Relaxed structures: LiH

The amount of Ni in LiH was varied, by putting it in place of one Li atom in cells of 54, 32 and 16 atoms. In each cell the atoms and the lattice relaxed.

Ni substituting for Li in LiH (Fm-3m), 3.7% Ni, spin-polarized, relaxed in r2SCAN (VASP) (doubtful):
{"group": "Fm-3m", "cell": {"a": 11.907}, "sites": [["H", "4b", 0, 0, 0.5], ["H", "24e", 0, 0, 0.1514], ["H", "32f", 0.1669, 0.1669, 0.1669], ["H", "48i", 0, 0.166, 0.334], ["Li", "24e", 0, 0, 0.3353], ["Li", "32f", 0.1664, 0.1664, 0.3336], ["Li", "48h", 0, 0.1651, 0.1651], ["Ni", "4a", 0, 0, 0]]}

Ni substituting for Li in LiH (Fm-3m), 3.7% Ni, spin-polarized, relaxed in PBE (GPAW):
{"group": "Fm-3m", "cell": {"a": 12.016}, "sites": [["H", "4b", 0, 0, 0.5], ["H", "24e", 0, 0, 0.1499], ["H", "32f", 0.1669, 0.1669, 0.1669], ["H", "48i", 0, 0.1662, 0.3338], ["Li", "24e", 0, 0, 0.3351], ["Li", "32f", 0.1669, 0.1669, 0.3331], ["Li", "48h", 0, 0.1649, 0.1649], ["Ni", "4a", 0, 0, 0]]}

Ni substituting for Li in LiH (Fm-3m), 6.25% Ni, spin-polarized, relaxed in r2SCAN (VASP) (doubtful):
{"group": "Im-3m", "cell": {"a": 7.907}, "sites": [["H", "8c", 0.25, 0.25, 0.25], ["H", "12d", 0, 0.25, 0.5], ["H", "12e", 0, 0, 0.2277], ["Li", "6b", 0, 0, 0.5], ["Li", "24h", 0, 0.2483, 0.2483], ["Ni", "2a", 0, 0, 0]]}

Ni substituting for Li in LiH (Fm-3m), 6.25% Ni, spin-polarized, relaxed in PBE (GPAW):
{"group": "Im-3m", "cell": {"a": 7.982}, "sites": [["H", "8c", 0.25, 0.25, 0.25], ["H", "12d", 0, 0.25, 0.5], ["H", "12e", 0, 0, 0.2253], ["Li", "6b", 0, 0, 0.5], ["Li", "24h", 0, 0.2475, 0.2475], ["Ni", "2a", 0, 0, 0]]}

Ni substituting for Li in LiH (Fm-3m), 12.5% Ni, spin-polarized, relaxed in r2SCAN (VASP) (doubtful):
{"group": "Fm-3m", "cell": {"a": 7.851}, "sites": [["H", "8c", 0.25, 0.25, 0.25], ["H", "24e", 0, 0, 0.2292], ["Li", "4b", 0, 0, 0.5], ["Li", "24d", 0, 0.25, 0.25], ["Ni", "4a", 0, 0, 0]]}

Ni substituting for Li in LiH (Fm-3m), 12.5% Ni, spin-polarized, relaxed in PBE (GPAW):
{"group": "Fm-3m", "cell": {"a": 7.904}, "sites": [["H", "8c", 0.25, 0.25, 0.25], ["H", "24e", 0, 0, 0.2245], ["Li", "4b", 0, 0, 0.5], ["Li", "24d", 0, 0.25, 0.25], ["Ni", "4a", 0, 0, 0]]}
